Magnetic moments of Na2FeGaF7 (Imma)

The starting structure is that of Na2NiAlF7 (Imma), with Ni replaced by Fe, and Al replaced by Ga.

VASP relaxed the atoms and the lattice in PBE+U, with PBE PAW potentials (F, Na_pv, Fe_pv, Ga_d), a 520 eV cutoff, Gaussian smearing of 0.05 eV, U = 5.3 eV on Fe d and 4×4×4 k-points along the computed cell's own vectors. r2SCAN was run once at that geometry, with no U, from the same starting spins. The spins are collinear and spin–orbit coupling is left out, so no moment has an orbital part. An atom's moment is the part within a sphere round it, so the atoms' moments needn't add up to the cell's. In a test, such moments on V to Ni lay typically 0.2 to 0.4 μB from measured ordered moments. In a test, a search of spin orders like the one below ended with antiparallel spins for three in four known antiferromagnets, and with parallel ones for seven in eight ferromagnets.

Computing times, on virtual CPUs of a shared server
Method | k-points | Work | Runs | Total CPU time
PBE+U (VASP) | 4×4×4 | 1 cell of 22 atoms, relaxed | 5 | 19 h
r2SCAN (VASP) | 4×4×4 | 1 cell of 22 atoms, fixed geometry | 1 | 2.7 h
A total includes any relaxation, mostly from another method's geometry, and further runs for band edges, spin states, other properties or references, whose cells and meshes can differ.

The PBE+U formation energy is against the pure elements, each relaxed by the same method but with no U on Fe. It includes the fitted corrections of Wang et al. (2021) that the Materials Project uses: −0.462 eV for each F and −2.256 eV for each Fe. In a test on known compounds, such values lay typically 0.05 eV per atom from measured enthalpies, and over 0.18 in one case of ten. It doesn't show whether the crystal is stable against other compounds.

The crystal is orthorhombic (Imma). Its 22-atom cell in extended XYZ format, in Å:
22
Lattice="-3.6404 5.3011 3.8256 3.6404 -5.3011 3.8256 3.6404 5.3011 -3.8256" pbc="T T T"
F 2.219 6.506 -0.452
F 2.219 1.205 0.452
F 3.64 2.651 2.797
F 3.64 -0.9 1.743
F 1.421 1.205 3.374
F 3.64 4.401 -1.743
F 0 2.651 1.028
F 0 6.201 2.083
F 0 0.9 5.568
F 2.219 4.096 0.452
F 5.062 1.205 0.452
F 1.421 -1.205 4.277
F 1.421 4.096 3.374
F -1.421 4.096 3.374
Na 1.82 2.651 -1.913
Na 1.82 -2.651 1.913
Na 0 0 0
Na 0 5.301 0
Fe -1.82 2.651 1.913
Fe 1.82 2.651 1.913
Ga 0 0 3.826
Ga 3.64 0 0

Spin moments in μB, in the same order of atoms:
PBE+U: 0.01 −0.01 0.00 0.00 −0.01 0.00 0.00 0.00 0.00 −0.01 0.01 0.01 −0.01 0.01 0.00 0.00 0.00 0.00 3.78 −3.78 0.00 0.00
r2SCAN: 0.02 −0.02 0.00 0.00 −0.02 0.00 0.00 0.00 0.00 −0.02 0.02 0.02 −0.02 0.02 0.00 0.00 0.00 0.00 3.69 −3.69 0.00 0.00

Property | Method and value
Net spin moment of the 22-atom cell | PBE+U gives 0.00 μB, r2SCAN gives 0.00 μB
Formation energy | PBE+U gives −2.904 eV/atom
Volume | PBE+U gives 13.42 Å³ per atom

In PBE+U the state given has antiparallel spins that cancel, and a gap at the computed k-points. Its spins started with sizes of 5 μB on Fe. The crystal was first relaxed from a start with parallel spins, and one other pattern of signs was then tried at that geometry. That lay 7 meV per atom of Fe below the first state, so it was relaxed in its turn and is the one given. The first had parallel spins, with a net moment of 8.00 μB for this cell. So small a difference leaves the true order open. The relaxation kept the symmetry of the atoms and their starting spins. Any distortions of under 0.02 Å were then averaged out.